Relaxed structures: InAgO

A uniaxial stress strained InAgO along [010]. Positive strain is tensile. Indices refer to the conventional cell of the ordered crystal (Pma2). The atoms and the rest of the lattice relaxed, so that the only stress is the imposed one.

InAgO (Pma2), -1.6% uniaxial strain along [010], relaxed in rev-vdW-DF2 (VASP):
{"group": "Pma2", "cell": {"a": 6.935, "b": 3.954, "c": 8.356}, "sites": [["Ag", "2b", 0, 0.5, 0.9691], ["Ag", "2c", 0.25, 0.9187, 0.7596], ["In", "2b", 0, 0.5, 0.4605], ["In", "2c", 0.25, 0.9177, 0.2103], ["O", "2c", 0.25, 0.1979, 0.9858], ["O", "2c", 0.25, 0.4636, 0.6147]]}

InAgO (Pma2), -0.8% uniaxial strain along [010], relaxed in rev-vdW-DF2 (VASP):
{"group": "Pma2", "cell": {"a": 6.916, "b": 3.986, "c": 8.313}, "sites": [["Ag", "2b", 0, 0.5, 0.9689], ["Ag", "2c", 0.25, 0.9196, 0.7586], ["In", "2b", 0, 0.5, 0.4603], ["In", "2c", 0.25, 0.9184, 0.2104], ["O", "2c", 0.25, 0.1986, 0.9857], ["O", "2c", 0.25, 0.4632, 0.6159]]}

InAgO (Pma2), +0.8% uniaxial strain along [010], relaxed in rev-vdW-DF2 (VASP):
{"group": "Pma2", "cell": {"a": 6.879, "b": 4.051, "c": 8.234}, "sites": [["Ag", "2b", 0, 0.5, 0.9687], ["Ag", "2c", 0.25, 0.9217, 0.7567], ["In", "2b", 0, 0.5, 0.4599], ["In", "2c", 0.25, 0.9201, 0.2108], ["O", "2c", 0.25, 0.1998, 0.9856], ["O", "2c", 0.25, 0.4632, 0.6183]]}

InAgO (Pma2), +1.6% uniaxial strain along [010], relaxed in rev-vdW-DF2 (VASP):
{"group": "Pma2", "cell": {"a": 6.86, "b": 4.083, "c": 8.194}, "sites": [["Ag", "2b", 0, 0.5, 0.9685], ["Ag", "2c", 0.25, 0.9226, 0.7559], ["In", "2b", 0, 0.5, 0.4598], ["In", "2c", 0.25, 0.9204, 0.2108], ["O", "2c", 0.25, 0.2005, 0.9856], ["O", "2c", 0.25, 0.4638, 0.6196]]}

InAgO (Pma2), +1.6% uniaxial strain along [010], other dimensions held, relaxed in rev-vdW-DF2 (VASP):
{"group": "Pma2", "cell": {"a": 6.897, "b": 4.083, "c": 8.274}, "sites": [["Ag", "2b", 0, 0.5, 0.9686], ["Ag", "2c", 0.25, 0.9224, 0.759], ["In", "2b", 0, 0.5, 0.4607], ["In", "2c", 0.25, 0.9223, 0.2088], ["O", "2c", 0.25, 0.2027, 0.9845], ["O", "2c", 0.25, 0.4732, 0.6183]]}
